Relaxed structures: GaAs

Biaxial strain was applied to GaAs in the (001) plane. Positive strain is tensile. The atoms and the rest of the lattice relaxed, so that the only stress is the imposed one.

GaAs (F-43m), +1.5% biaxial strain in the (001) plane, relaxed in PBEsol (Quantum ESPRESSO):
{"group": "I-4m2", "cell": {"a": 4.065, "c": 5.584}, "sites": [["As", "2c", 0, 0.5, 0.25], ["Ga", "2a", 0, 0, 0]]}

GaAs (F-43m), +3% biaxial strain in the (001) plane, relaxed in PBEsol (Quantum ESPRESSO):
{"group": "I-4m2", "cell": {"a": 4.125, "c": 5.507}, "sites": [["As", "2d", 0, 0.5, 0.75], ["Ga", "2a", 0, 0, 0]]}

GaAs (F-43m), +4.5% biaxial strain in the (001) plane, relaxed in PBEsol (Quantum ESPRESSO):
{"group": "I-4m2", "cell": {"a": 4.185, "c": 5.422}, "sites": [["As", "2c", 0, 0.5, 0.25], ["Ga", "2a", 0, 0, 0]]}

GaAs (F-43m), +4.5% biaxial strain in the (001) plane, other dimensions held, relaxed in PBEsol (Quantum ESPRESSO):
{"group": "I-4m2", "cell": {"a": 4.185, "c": 5.664}, "sites": [["As", "2c", 0, 0.5, 0.25], ["Ga", "2a", 0, 0, 0]]}
